Crystal record: Sr8S2TeSe5 (Immm)

This crystal was built from Ba4SSe3 (Cmmm) by replacing Ba by Sr, then replacing 16.7% of the Se by Te in an ordered pattern.

How was it computed?
The geometry is from HSE06 (VASP, 450 eV cutoff) under symmetry constraints. Values from r2SCAN (VASP) and the machine-learned potential MACE-MPA-0+D3(BJ) follow a separate relaxation.

Computing times, on virtual CPUs of a shared Intel Xeon server
Method | k-points | One run
HSE06 (VASP) | 2×2×2 | 5 min on 12 CPUs
r2SCAN (VASP) | 4×4×4 | 3.3 min on 8 CPUs
rMS-RPBEl (VASP) | 4×4×4 | 5.8 min on 4 CPUs
HSEsol (VASP) | 2×2×2 | 3.5 min on 12 CPUs
MACE-MPA-0+D3(BJ) | n/a | under 1 s on 1 CPU
One run is the wall time to compute the 16-atom cell from scratch, at fixed geometry with those k-points, plus any analysis of its bands, orbitals and charges, which differs between methods. Semilocal runs correct the energies, forces and stresses of HSE06 (VASP) for a coarse k-mesh, and a single run's time leaves them out.

Spin-orbit coupling is left out of the properties listed below, though the crystal holds Te. The formation energy's elemental references include the S8 molecule. The HSE06 k-mesh is coarse, which can put its gap about 0.05 eV off.

What does the calculation predict?
Property | HSE06 | r2SCAN | MACE-MPA-0+D3(BJ)
Band gap (eV) | 2.92 | 2.48 | n/a
Formation energy (eV/atom) | −2.218 | −2.339 | −2.125
Volume per atom (Å³) | 30.78 | 30.89 | 30.02
Bulk modulus (GPa) | n/a | n/a | 46
Harmonic-mean electron mass (m_e) | n/a | 0.394 | n/a

In HSE06 the gap is direct in this ordered cell; the valence edge is mainly Se p and Te p; the conduction edge is mainly Sr d.

What is known of its stability?
At 0 K, MACE-MPA-0+D3(BJ) finds no imaginary vibration at the zone centre. Its HSE06 energy of mixing from Sr4SSe3 and Sr4STe3 in the Cmmm structure is +5 meV/atom.

Where are the atoms?
{"space_group": "Immm (No. 71)", "abc_angstrom": [8.858, 8.869, 12.537], "angles": [90, 90, 90], "sites": [["S", "2b", 0.5, 0, 0], ["S", "2a", 0, 0, 0], ["Te", "2c", 0, 0, 0.5], ["Se", "2d", 0, 0.5, 0], ["Se", "8k", 0.25, 0.25, 0.25], ["Sr", "8n", 0.2452, 0.2395, 0], ["Sr", "4i", 0, 0, 0.2422], ["Sr", "4j", 0.5, 0, 0.2473]]}